Relaxed structures: TaAl3

In TaAl3, one Ta atom in 9 was replaced by Nb, Hf or W. All runs used one cell of 36 atoms, in which the atoms and the lattice relaxed.

Nb substituting for Ta in TaAl3 (Cmmm), 1 in 9, relaxed in r2SCAN (VASP):
{"group": "Cmmm", "cell": {"a": 8.331, "b": 16.356, "c": 8.541}, "sites": [["Al", "2c", 0, 0.5, 0.5], ["Al", "4e", 0.25, 0.25, 0], ["Al", "4j", 0, 0.1665, 0.5], ["Al", "4l", 0, 0.5, 0.1666], ["Al", "8m", 0.25, 0.25, 0.3334], ["Al", "8n", 0, 0.1665, 0.1671], ["Al", "8p", 0.25, 0.4167, 0], ["Al", "16r", 0.2494, 0.4167, 0.333], ["Nb", "2d", 0, 0, 0.5], ["Ta", "4j", 0, 0.3332, 0.5], ["Ta", "4k", 0, 0, 0.1661], ["Ta", "8n", 0, 0.3332, 0.1666]]}

Nb substituting for Ta in TaAl3 (Cmmm), 1 in 9, relaxed in PBEsol (VASP):
{"group": "Cmmm", "cell": {"a": 8.308, "b": 16.38, "c": 8.537}, "sites": [["Al", "2b", 0, 0.5, 0], ["Al", "4f", 0.25, 0.25, 0.5], ["Al", "4i", 0, 0.1664, 0], ["Al", "4l", 0, 0.5, 0.3334], ["Al", "8m", 0.25, 0.25, 0.1666], ["Al", "8n", 0, 0.1665, 0.3328], ["Al", "8q", 0.25, 0.0833, 0.5], ["Al", "16r", 0.2496, 0.4167, 0.1669], ["Nb", "2a", 0, 0, 0], ["Ta", "4i", 0, 0.3332, 0], ["Ta", "4k", 0, 0, 0.3339], ["Ta", "8n", 0, 0.3332, 0.3333]]}

Hf substituting for Ta in TaAl3 (Cmmm), 1 in 9, relaxed in r2SCAN (VASP):
{"group": "Cmmm", "cell": {"a": 8.347, "b": 16.402, "c": 8.568}, "sites": [["Al", "2c", 0, 0.5, 0.5], ["Al", "4e", 0.25, 0.25, 0], ["Al", "4j", 0, 0.1689, 0.5], ["Al", "4l", 0, 0.5, 0.1652], ["Al", "8m", 0.25, 0.25, 0.3341], ["Al", "8n", 0, 0.166, 0.1686], ["Al", "8p", 0.2483, 0.4165, 0], ["Al", "16r", 0.2484, 0.416, 0.3305], ["Hf", "2d", 0, 0, 0.5], ["Ta", "4j", 0, 0.3335, 0.5], ["Ta", "4k", 0, 0, 0.1611], ["Ta", "8n", 0, 0.3327, 0.1673]]}

Hf substituting for Ta in TaAl3 (Cmmm), 1 in 9, relaxed in PBEsol (VASP):
{"group": "Cmmm", "cell": {"a": 8.325, "b": 16.425, "c": 8.566}, "sites": [["Al", "2c", 0, 0.5, 0.5], ["Al", "4e", 0.25, 0.25, 0], ["Al", "4j", 0, 0.1688, 0.5], ["Al", "4l", 0, 0.5, 0.165], ["Al", "8m", 0.25, 0.25, 0.334], ["Al", "8n", 0, 0.1659, 0.1685], ["Al", "8p", 0.2481, 0.4165, 0], ["Al", "16r", 0.2482, 0.4161, 0.3306], ["Hf", "2d", 0, 0, 0.5], ["Ta", "4j", 0, 0.3336, 0.5], ["Ta", "4k", 0, 0, 0.1609], ["Ta", "8n", 0, 0.3326, 0.1674]]}

W substituting for Ta in TaAl3 (Cmmm), 1 in 9, relaxed in r2SCAN (VASP):
{"group": "Cmmm", "cell": {"a": 8.308, "b": 16.339, "c": 8.511}, "sites": [["Al", "2c", 0, 0.5, 0.5], ["Al", "4e", 0.25, 0.25, 0], ["Al", "4j", 0, 0.1642, 0.5], ["Al", "4l", 0, 0.5, 0.1671], ["Al", "8m", 0.25, 0.25, 0.3328], ["Al", "8n", 0, 0.1672, 0.1655], ["Al", "8p", 0.2489, 0.0831, 0], ["Al", "16r", 0.2496, 0.0827, 0.3347], ["Ta", "4j", 0, 0.3326, 0.5], ["Ta", "4k", 0, 0, 0.1718], ["Ta", "8n", 0, 0.3336, 0.1662], ["W", "2d", 0, 0, 0.5]]}

W substituting for Ta in TaAl3 (Cmmm), 1 in 9, relaxed in PBEsol (VASP):
{"group": "Cmmm", "cell": {"a": 8.285, "b": 16.368, "c": 8.507}, "sites": [["Al", "2c", 0, 0.5, 0.5], ["Al", "4e", 0.25, 0.25, 0], ["Al", "4j", 0, 0.1643, 0.5], ["Al", "4l", 0, 0.5, 0.1673], ["Al", "8m", 0.25, 0.25, 0.3329], ["Al", "8n", 0, 0.1672, 0.1658], ["Al", "8p", 0.2488, 0.0831, 0], ["Al", "16r", 0.2494, 0.0827, 0.3347], ["Ta", "4j", 0, 0.3328, 0.5], ["Ta", "4k", 0, 0, 0.1715], ["Ta", "8n", 0, 0.3337, 0.1661], ["W", "2d", 0, 0, 0.5]]}
